Magnetic moments of EuCoNiBi2 (P4/nmm)

The starting structure is that of TbNi2Sb2 (P4/nmm), with Tb replaced by Eu, Sb replaced by Bi, and the Ni on one of its sites replaced by Co.

Method
VASP relaxed the atoms and the lattice in PBE+U, with PBE PAW potentials (Co, Ni_pv, Eu, Bi), a 520 eV cutoff, Gaussian smearing of 0.1 eV, U = 6 eV on Eu f and 6×6×3 k-points along the computed cell's own vectors. The spins are collinear and spin–orbit coupling is left out, so no moment has an orbital part. An atom's moment is the part within a sphere round it, so the atoms' moments needn't add up to the cell's. In a test, a search of spin orders like the one below ended with antiparallel spins for three in four known antiferromagnets, and with parallel ones for seven in eight ferromagnets.

Computing times, on virtual CPUs of a shared Intel Xeon server
Method | k-points | Work | Runs | Total CPU time
PBE+U (VASP) | 6×6×3 | 1 cell of 10 atoms, relaxed | 8 | 32 h
A total includes any relaxation, mostly from another method's geometry, and further runs for band edges, spin states, other properties or references, whose cells and meshes can differ.

The PBE+U formation energy is against the pure elements, each relaxed by the same method, and has no fitted corrections. In a test on known compounds, such values lay typically 0.05 eV per atom from measured enthalpies, and over 0.18 in one case of ten. It doesn't show whether the crystal is stable against other compounds.

Structure
The crystal is tetragonal (P4/nmm). Its 10-atom cell in JSON:
{"lattice_angstrom": [[4.698, 0.0, 0.0], [0.0, 4.698, 0.0], [0.0, 0.0, 10.2135]], "species": ["Co", "Co", "Ni", "Ni", "Eu", "Eu", "Bi", "Bi", "Bi", "Bi"], "fractional": [[0.0, 0.5, 0.6203], [0.5, 0.0, 0.3797], [0.0, 0.0, 0.0], [0.5, 0.5, 0.0], [0.0, 0.5, 0.2379], [0.5, 0.0, 0.7621], [0.0, 0.0, 0.5], [0.5, 0.5, 0.5], [0.0, 0.5, 0.8727], [0.5, 0.0, 0.1273]]}

Spin moments in μB, in the same order of atoms:
PBE+U: 0.29 0.29 0.00 0.00 6.73 6.73 −0.02 −0.02 −0.01 −0.01

Results
Net spin moment of the 10-atom cell: PBE+U gives 14.76 μB
Formation energy: PBE+U gives −0.166 eV/atom
Volume: PBE+U gives 22.54 Å³ per atom

In PBE+U the state given has parallel spins, and no gap or one of under 0.1 eV. Its spins started with sizes of 2.5 μB on Co, 1.5 μB on Ni and 7 μB on Eu. The crystal was first relaxed from a start with the spin of Eu opposed to those of the 3d metals, and two other patterns of signs were then tried at that geometry. The lower lay 2 meV per atom of Eu below the first state, so it was relaxed in its turn and is the one given. The first had antiparallel spins that don't cancel, with a net moment of 13.55 μB for this cell. So small a difference leaves the true order open. The relaxation kept the symmetry of the atoms and their starting spins. Any distortions of under 0.02 Å were then averaged out.